Relaxed structures: WMoS2Se2

Biaxial strain was applied to WMoS2Se2 in the (100) plane. Positive strain is tensile. Indices refer to the conventional cell of the ordered crystal (Cm). On the hexagonal axes of the simpler crystal in which S and Se aren't told apart, (100) is of the type {0001}. The atoms and the rest of the lattice relaxed, so that the only stress is the imposed one.

WMoS2Se2 (Cm), relaxed in PBE+D3(BJ) (GPAW):
{"group": "Cm", "cell": {"a": 25.475, "b": 3.213, "c": 5.561, "beta": 102.17}, "sites": [["Mo", "2a", 0.1267, 0, 0.7944], ["Mo", "2a", 0.1268, 0.5, 0.3006], ["S", "2a", 0.0646, 0, 0.4035], ["S", "2a", 0.1878, 0.5, 0.0235], ["S", "2a", 0.1891, 0, 0.524], ["S", "2a", 0.4377, 0, 0.0987], ["Se", "2a", 0.0582, 0.5, 0.899], ["Se", "2a", 0.3061, 0, 0.9714], ["Se", "2a", 0.3074, 0.5, 0.4718], ["Se", "2a", 0.4442, 0.5, 0.6034], ["W", "2a", 0.3757, 0.5, 0.2017], ["W", "2a", 0.3757, 0, 0.7079]]}

WMoS2Se2 (Cm), -1% biaxial strain in the (100) plane, relaxed in PBE+D3(BJ) (GPAW):
{"group": "Cm", "cell": {"a": 25.557, "b": 3.181, "c": 5.506, "beta": 102.0}, "sites": [["Mo", "2a", 0.1267, 0, 0.7948], ["Mo", "2a", 0.1268, 0.5, 0.3004], ["S", "2a", 0.0644, 0, 0.4034], ["S", "2a", 0.1881, 0.5, 0.0237], ["S", "2a", 0.1893, 0, 0.5243], ["S", "2a", 0.4379, 0, 0.0988], ["Se", "2a", 0.058, 0.5, 0.8989], ["Se", "2a", 0.3059, 0, 0.9711], ["Se", "2a", 0.3071, 0.5, 0.4715], ["Se", "2a", 0.4444, 0.5, 0.6035], ["W", "2a", 0.3756, 0.5, 0.2019], ["W", "2a", 0.3757, 0, 0.7075]]}

WMoS2Se2 (Cm), -0.5% biaxial strain in the (100) plane, relaxed in PBE+D3(BJ) (GPAW):
{"group": "Cm", "cell": {"a": 25.516, "b": 3.197, "c": 5.533, "beta": 102.09}, "sites": [["Mo", "2a", 0.1267, 0, 0.7946], ["Mo", "2a", 0.1268, 0.5, 0.3005], ["S", "2a", 0.0645, 0, 0.4035], ["S", "2a", 0.188, 0.5, 0.0236], ["S", "2a", 0.1892, 0, 0.5241], ["S", "2a", 0.4378, 0, 0.0987], ["Se", "2a", 0.0581, 0.5, 0.899], ["Se", "2a", 0.306, 0, 0.9713], ["Se", "2a", 0.3072, 0.5, 0.4717], ["Se", "2a", 0.4443, 0.5, 0.6035], ["W", "2a", 0.3756, 0.5, 0.2018], ["W", "2a", 0.3757, 0, 0.7077]]}

WMoS2Se2 (Cm), +0.5% biaxial strain in the (100) plane, relaxed in PBE+D3(BJ) (GPAW):
{"group": "Cm", "cell": {"a": 25.436, "b": 3.229, "c": 5.589, "beta": 102.25}, "sites": [["Mo", "2a", 0.1267, 0, 0.7943], ["Mo", "2a", 0.1268, 0.5, 0.3007], ["S", "2a", 0.0647, 0, 0.4036], ["S", "2a", 0.1877, 0.5, 0.0234], ["S", "2a", 0.189, 0, 0.5239], ["S", "2a", 0.4376, 0, 0.0986], ["Se", "2a", 0.0583, 0.5, 0.8991], ["Se", "2a", 0.3062, 0, 0.9716], ["Se", "2a", 0.3075, 0.5, 0.472], ["Se", "2a", 0.4441, 0.5, 0.6033], ["W", "2a", 0.3757, 0.5, 0.2016], ["W", "2a", 0.3757, 0, 0.7081]]}

WMoS2Se2 (Cm), +1% biaxial strain in the (100) plane, relaxed in PBE+D3(BJ) (GPAW):
{"group": "Cm", "cell": {"a": 25.397, "b": 3.245, "c": 5.617, "beta": 102.33}, "sites": [["Mo", "2a", 0.1267, 0, 0.7941], ["Mo", "2a", 0.1268, 0.5, 0.3008], ["S", "2a", 0.0647, 0, 0.4037], ["S", "2a", 0.1876, 0.5, 0.0232], ["S", "2a", 0.1889, 0, 0.5238], ["S", "2a", 0.4375, 0, 0.0985], ["Se", "2a", 0.0584, 0.5, 0.8991], ["Se", "2a", 0.3063, 0, 0.9718], ["Se", "2a", 0.3077, 0.5, 0.4721], ["Se", "2a", 0.4439, 0.5, 0.6032], ["W", "2a", 0.3757, 0.5, 0.2014], ["W", "2a", 0.3757, 0, 0.7083]]}

WMoS2Se2 (Cm), +1% biaxial strain in the (100) plane, other dimensions held, relaxed in PBE+D3(BJ) (GPAW):
{"group": "Cm", "cell": {"a": 25.486, "b": 3.245, "c": 5.617, "beta": 102.28}, "sites": [["Mo", "2a", 0.1267, 0, 0.7942], ["Mo", "2a", 0.1268, 0.5, 0.3008], ["S", "2a", 0.065, 0, 0.404], ["S", "2a", 0.1874, 0.5, 0.0231], ["S", "2a", 0.1887, 0, 0.5236], ["S", "2a", 0.4373, 0, 0.0982], ["Se", "2a", 0.0586, 0.5, 0.8993], ["Se", "2a", 0.3066, 0, 0.9719], ["Se", "2a", 0.3079, 0.5, 0.4723], ["Se", "2a", 0.4437, 0.5, 0.6029], ["W", "2a", 0.3757, 0.5, 0.2014], ["W", "2a", 0.3757, 0, 0.7082]]}
